Crystal record: Hf4Ti2Si3Ge (Amm2)

Hf4Ti2Si3Ge was modelled from Hf2TiSi2 (P4/mbm) by replacing 25% of the Si by Ge in an ordered pattern.

Method
The geometry is from r2SCAN (our DFT code, 500 eV cutoff) under symmetry constraints. Values from the hybrid HSE06 (our DFT code) and PBEsol (our DFT code) follow a separate relaxation.

Computing times, on virtual CPUs of a shared AMD EPYC server
Method | k-points | One run
r2SCAN (our DFT code) | 5×5×9 | 2.4 min on 1 CPU
PBEsol (our DFT code) | 5×5×9 | 83 s on 1 CPU
SCAN+rVV10 (VASP) | 5×5×9 | not given
HSE06 (our DFT code) | 5×5×9 | 93 s on 8 CPUs
HISS (our DFT code) | 5×5×9 | 91 s on 8 CPUs
PBEsol+DMFT (w2dynamics) | 10×6×6 | not given
One run is the wall time to compute the 10-atom cell from scratch, at fixed geometry with those k-points, plus any analysis of its bands, orbitals and charges, which differs between methods. DMFT's k-points and times are for primitive cells, which can have fewer atoms, and one run covers its bands and all the iterations of its loop.

HSE06 tends to make a metal's bands too wide and its moments too large, so a GGA is often nearer to measurement. The density of states is a broadened average over interpolated bands, and can be 20% or more from the value at the Fermi level itself.

Structure
The crystal is orthorhombic (Amm2). Its primitive cell in POSCAR format:
Hf4Ti2Si3Ge
1.0
6.8259 0.0083 0
0.0083 6.8259 0
0 0 3.7138
Ge Si Ti Hf
1 3 2 4
Direct
0.3718 0.8718 0.5
0.6289 0.1289 0.5
0.126 0.3732 0.5
0.8732 0.626 0.5
0.9973 0.0005 0.5
0.5005 0.4973 0.5
0.1701 0.6701 0
0.8263 0.3263 0
0.328 0.178 0
0.678 0.828 0

Stability
At 0 K, PBEsol finds no imaginary vibration at the zone centre.

Properties
Formation energy (eV/atom): r2SCAN gives −0.816, HSE06 gives −0.831, PBEsol gives −0.833
Volume per atom (Å³): r2SCAN gives 17.30, HSE06 gives 17.31, PBEsol gives 16.97
Bulk modulus (GPa): r2SCAN gives 152, PBEsol gives 151
Density of states within 0.4 eV of E_F (states/eV per atom): r2SCAN gives 0.72, HSE06 gives 0.56, PBEsol gives 0.78
Shear modulus (GPa): r2SCAN gives 107, PBEsol gives 103
Debye temperature from elasticity (K): r2SCAN gives 432, PBEsol gives 423

It has no band gap in r2SCAN, and the states at the Fermi level are mainly Ti d and Hf d. It has none in HSE06 or HISS either. Dynamical mean-field theory (PBEsol+DMFT in w2dynamics; U = 3.7 eV and J = 0.57 eV on Ti d) describes the paramagnet at 600 K. Such results depend on U and J. The paramagnet is a Fermi liquid. It has a mass enhancement of 1.2 and no large unscreened d moment.